Relaxed structures: CeSF

In CeSF, every S atom was replaced by O, Se or Te. Each began in the structure of CeSF, and the atoms and the lattice relaxed within its symmetry.

CeSF (P4/nmm), spin-polarized, relaxed in vdW-DF2 (VASP):
{"group": "P4/nmm", "origin": 2, "cell": {"a": 4.073, "c": 7.153}, "sites": [["Ce", "2c", 0.25, 0.25, 0.7693], ["F", "2a", 0.25, 0.75, 0], ["S", "2c", 0.25, 0.25, 0.3504]]}

CeOF (P4/nmm), spin-polarized, relaxed in PBEsol (VASP):
{"group": "P4/nmm", "origin": 2, "cell": {"a": 3.509, "c": 6.295}, "sites": [["Ce", "2c", 0.25, 0.25, 0.726], ["F", "2a", 0.25, 0.75, 0], ["O", "2c", 0.25, 0.25, 0.3625]]}

CeOF (P4/nmm), spin-polarized, relaxed in vdW-DF2 (VASP):
{"group": "P4/nmm", "origin": 2, "cell": {"a": 3.655, "c": 6.522}, "sites": [["Ce", "2c", 0.25, 0.25, 0.7297], ["F", "2a", 0.25, 0.75, 0], ["O", "2c", 0.25, 0.25, 0.3647]]}

CeSeF (P4/nmm), spin-polarized, relaxed in PBEsol (VASP):
{"group": "P4/nmm", "origin": 2, "cell": {"a": 3.988, "c": 7.135}, "sites": [["Ce", "2c", 0.25, 0.25, 0.7788], ["F", "2a", 0.25, 0.75, 0], ["Se", "2c", 0.25, 0.25, 0.3546]]}

CeSeF (P4/nmm), spin-polarized, relaxed in vdW-DF2 (VASP):
{"group": "P4/nmm", "origin": 2, "cell": {"a": 4.19, "c": 7.408}, "sites": [["Ce", "2c", 0.25, 0.25, 0.7827], ["F", "2a", 0.25, 0.75, 0], ["Se", "2c", 0.25, 0.25, 0.3502]]}

CeTeF (P4/nmm), spin-polarized, relaxed in vdW-DF2 (VASP):
{"group": "P4/nmm", "origin": 2, "cell": {"a": 4.365, "c": 7.923}, "sites": [["Ce", "2c", 0.25, 0.25, 0.8061], ["F", "2a", 0.25, 0.75, 0], ["Te", "2c", 0.25, 0.25, 0.3496]]}

CeSeF (P4/nmm), held on the lattice of CeSF, spin-polarized, relaxed in PBEsol (VASP):
{"group": "P4/nmm", "origin": 2, "cell": {"a": 3.881, "c": 6.896}, "sites": [["Ce", "2c", 0.25, 0.25, 0.7766], ["F", "2a", 0.25, 0.75, 0], ["Se", "2c", 0.25, 0.25, 0.3553]]}

CeSeF (P4/nmm), held on the lattice of CeSF, spin-polarized, relaxed in vdW-DF2 (VASP):
{"group": "P4/nmm", "origin": 2, "cell": {"a": 4.072, "c": 7.155}, "sites": [["Ce", "2c", 0.25, 0.25, 0.7809], ["F", "2a", 0.25, 0.75, 0], ["Se", "2c", 0.25, 0.25, 0.3523]]}
